Computed properties of TaWMo2C4 (Pmm2)

The starting structure is that of WMoC2 (Pmm2), with 1/2 of the W replaced by Ta in one ordered arrangement.

How was it computed?
Structure relaxed by r2SCAN in our DFT code. Relaxed separately: PBEsol (our DFT code).

Computing times, on virtual CPUs of a shared AMD EPYC server
Method | k-points | One run
r2SCAN (our DFT code) | 13×7×7 | 87 s on 1 CPU
PBEsol (our DFT code) | 13×7×7 | 52 s on 1 CPU
LAK (VASP) | 13×7×7 | not given
r2SCAN-L (VASP) | 13×7×7 | not given
HSE06 (our DFT code) | 11×6×6 | 76 s on 4 CPUs
HSE12s+SOC (our DFT code) | 11×6×6 | 5.9 min on 12 CPUs
One run is the wall time to compute the 8-atom cell from scratch, at fixed geometry with those k-points, plus any analysis of its bands, orbitals and charges, which differs between methods.

The formation energy's elemental references include diamond-cubic C. The resistivity is only the part that phonons cause in a perfect, ordered crystal, by the Boltzmann equation with harmonic phonons and no thermal expansion. In tests, half of 74 compounds measured 1.1 to 2 times r2SCAN's value, or 1.2 to 2.1 times PBEsol's, in part from their defects. A quarter measured more, carbides often several times as much, and a few about a third less than was computed. Spin-orbit coupling is left out, and can matter with Ta or W: in tests with Ta, W, Re, Ir and Pt, leaving it out put the resistivity 4 to 36% low. The mean over directions is the inverse of the mean conductivity, and is near a polycrystal's value.

Where are the atoms?
{"space_group": "Pmm2 (No. 25)", "abc_angstrom": [2.939, 5.682, 5.094], "angles": [90, 90, 90], "sites": [["C", "2g", 0, 0.248, 0.9984], ["C", "2h", 0.5, 0.2404, 0.5014], ["Mo", "1c", 0.5, 0, 0.8315], ["Mo", "1d", 0.5, 0.5, 0.8357], ["Ta", "1b", 0, 0.5, 0.333], ["W", "1a", 0, 0, 0.3336]]}

What does the calculation predict?
Property | r2SCAN | PBEsol
Formation energy (eV/atom) | −0.246 | −0.245
Volume per atom (Å³) | 10.63 | 10.46
Resistivity from phonons at 300 K (mean over directions), in μΩ cm | 19.8 | 18.8
Bulk modulus (GPa) | n/a | 363

It has no band gap in r2SCAN. It has none in HSE06 or HSE12s+SOC either.

What is known of its stability?
At 0 K, r2SCAN finds no imaginary vibration in a supercell of 128 atoms.